Crystal record: Sc4Pt4BiSb3 (P-43m)

Sc4Pt4BiSb3 was built from ScPtSb (F-43m) by replacing 25% of the Sb by Bi in an ordered pattern.

VASP relaxed the cell in r2SCAN, with PBE PAW potentials (Sc_sv, Sb, Pt, Bi_d), a 450 eV cutoff, Gaussian smearing of 0.02 eV. That geometry also served for the hybrid HSE06 (VASP).

Computing times, on virtual CPUs of a shared Intel Xeon server
Method | k-points | One run
r2SCAN (VASP) | 5×5×5 | 5.1 min on 1 CPU
SCAN (VASP) | 5×5×5 | 8.2 min on 1 CPU
HSE06 (VASP) | 3×3×3 | 9.3 min on 12 CPUs
r2SCANh (VASP) | 3×3×3 | 4.2 min on 12 CPUs
One run is the wall time to compute the 12-atom cell from scratch, at fixed geometry with those k-points, plus any analysis of its bands, orbitals and charges, which differs between methods.

Spin-orbit coupling is left out of the properties listed below, though the crystal holds Bi, Pt and Sb. The thermal expansion is from quasi-harmonic theory to first order, for the perfect crystal. Against 74 measured crystals, r2SCAN's mean coefficient was typically 10% off, and one time in ten 30% or more. PBEsol's was no worse, at 9% and 21%. The phonons were computed in supercells, with k-meshes of their own. The learned potential's expansion is only a rough guide: typically 10% off PBEsol's, and at times a third or more.

{"space_group": "P-43m (No. 215)", "abc_angstrom": [6.39, 6.39, 6.39], "angles": [90, 90, 90], "sites": [["Sc", "1a", 0, 0, 0], ["Sc", "3c", 0, 0.5, 0.5], ["Bi", "1b", 0.5, 0.5, 0.5], ["Sb", "3d", 0, 0, 0.5], ["Pt", "4e", 0.2453, 0.2453, 0.2453]]}

Band gap (eV): r2SCAN gives 0.61, HSE06 gives 0.82
Formation energy (eV/atom): r2SCAN gives −1.254
Volume per atom (Å³): r2SCAN gives 21.74
Mean linear thermal expansion coefficient at 300 K (10⁻⁶/K): r2SCAN gives 8.86

In r2SCAN the gap is direct in this ordered cell; the valence edge is mainly Sc d; the conduction edge is mainly Pt s and Sb s. BEEF-vdW typically makes a semiconductor's gap 0.9 eV too narrow. BEEF-vdW in the program VASP disagrees on the band gap, giving 0.23 eV. SCAN in the program VASP disagrees on the band gap, giving 0.29 eV.

At 0 K, r2SCAN finds no imaginary vibration at the zone centre.